Relaxed structures: Fe2PtNi

One point defect at a time was put into Fe2PtNi: Fe vacancy; Ni vacancy; Pt vacancy. The perfect cell has 32 atoms. Its lattice was held, and the atoms relaxed.

Fe2PtNi (Cmmm), spin-polarized, relaxed in r2SCAN:
{"group": "Cmmm", "cell": {"a": 5.199, "b": 7.337, "c": 2.663}, "sites": [["Fe", "4e", 0.25, 0.25, 0], ["Ni", "2c", 0, 0.5, 0.5], ["Pt", "2d", 0, 0, 0.5]]}

A neutral Fe vacancy in Fe2PtNi (Cmmm), 32-atom cell, spin-polarized, relaxed in r2SCAN:
{"group": "C2/m", "cell": {"a": 10.398, "b": 10.651, "c": 8.992, "beta": 125.32}, "sites": [["Fe", "2a", 0, 0, 0], ["Fe", "2b", 0, 0.5, 0], ["Fe", "2d", 0, 0.5, 0.5], ["Fe", "4e", 0.25, 0.25, 0], ["Fe", "4f", 0.25, 0.25, 0.5], ["Fe", "4g", 0, 0.2451, 0], ["Fe", "4h", 0, 0.2453, 0.5], ["Fe", "4i", 0.2465, 0, 0.5027], ["Fe", "4i", 0.249, 0, 0.9981], ["Ni", "8j", 0.2485, 0.3741, 0.2488], ["Ni", "8j", 0.2492, 0.376, 0.7472], ["Pt", "8j", 0.0002, 0.1234, 0.7451], ["Pt", "8j", 0.0006, 0.3747, 0.7495]]}

A neutral Fe vacancy in Fe2PtNi (Cmmm), 32-atom cell, spin-polarized, relaxed in PBEsol:
{"group": "C2/m", "cell": {"a": 10.257, "b": 10.465, "c": 8.918, "beta": 125.1}, "sites": [["Fe", "2a", 0, 0, 0], ["Fe", "2b", 0, 0.5, 0], ["Fe", "2d", 0, 0.5, 0.5], ["Fe", "4e", 0.25, 0.25, 0], ["Fe", "4f", 0.25, 0.25, 0.5], ["Fe", "4g", 0, 0.2467, 0], ["Fe", "4h", 0, 0.2497, 0.5], ["Fe", "4i", 0.2483, 0, 0.5012], ["Fe", "4i", 0.2485, 0, 0.997], ["Ni", "8j", 0.2484, 0.3736, 0.2482], ["Ni", "8j", 0.25, 0.3762, 0.7492], ["Pt", "8j", 0, 0.1239, 0.2545], ["Pt", "8j", 0.0007, 0.375, 0.7504]]}

A neutral Ni vacancy in Fe2PtNi (Cmmm), 32-atom cell, spin-polarized, relaxed in r2SCAN:
{"group": "Fmmm", "cell": {"a": 10.398, "b": 10.651, "c": 14.675}, "sites": [["Fe", "32p", 0.124, 0.122, 0.1259], ["Fe", "32p", 0.1266, 0.1282, 0.3758], ["Ni", "4a", 0, 0, 0], ["Ni", "8d", 0.25, 0, 0.25], ["Ni", "8f", 0.25, 0.25, 0.25], ["Ni", "8h", 0, 0.2445, 0], ["Pt", "8c", 0, 0.25, 0.25], ["Pt", "8e", 0.25, 0.25, 0], ["Pt", "8g", 0.2464, 0, 0.5], ["Pt", "8i", 0, 0, 0.2565]]}

A neutral Ni vacancy in Fe2PtNi (Cmmm), 32-atom cell, spin-polarized, relaxed in PBEsol:
{"group": "Fmmm", "cell": {"a": 10.257, "b": 10.465, "c": 14.593}, "sites": [["Fe", "32p", 0.1246, 0.1239, 0.1253], ["Fe", "32p", 0.1262, 0.1266, 0.3752], ["Ni", "4a", 0, 0, 0], ["Ni", "8d", 0.25, 0, 0.25], ["Ni", "8f", 0.25, 0.25, 0.25], ["Ni", "8h", 0, 0.2465, 0], ["Pt", "8c", 0, 0.25, 0.25], ["Pt", "8e", 0.25, 0.25, 0], ["Pt", "8g", 0.2461, 0, 0.5], ["Pt", "8i", 0, 0, 0.2531]]}

A neutral Pt vacancy in Fe2PtNi (Cmmm), 32-atom cell, spin-polarized, relaxed in r2SCAN:
{"group": "Fmmm", "cell": {"a": 10.398, "b": 10.651, "c": 14.675}, "sites": [["Fe", "32p", 0.124, 0.1259, 0.1257], ["Fe", "32p", 0.125, 0.1215, 0.3793], ["Ni", "8c", 0, 0.25, 0.25], ["Ni", "8e", 0.25, 0.25, 0], ["Ni", "8g", 0.2487, 0, 0.5], ["Ni", "8i", 0, 0, 0.2569], ["Pt", "4a", 0, 0, 0], ["Pt", "8d", 0.25, 0, 0.25], ["Pt", "8f", 0.25, 0.25, 0.25], ["Pt", "8h", 0, 0.2437, 0.5]]}

A neutral Pt vacancy in Fe2PtNi (Cmmm), 32-atom cell, spin-polarized, relaxed in PBEsol:
{"group": "Fmmm", "cell": {"a": 10.257, "b": 10.465, "c": 14.593}, "sites": [["Fe", "32p", 0.1238, 0.1216, 0.378], ["Fe", "32p", 0.1248, 0.1259, 0.1249], ["Ni", "8c", 0, 0.25, 0.25], ["Ni", "8e", 0.25, 0.25, 0], ["Ni", "8g", 0.2464, 0, 0.5], ["Ni", "8i", 0, 0, 0.253], ["Pt", "4a", 0, 0, 0], ["Pt", "8d", 0.25, 0, 0.25], ["Pt", "8f", 0.25, 0.25, 0.25], ["Pt", "8h", 0, 0.2421, 0.5]]}
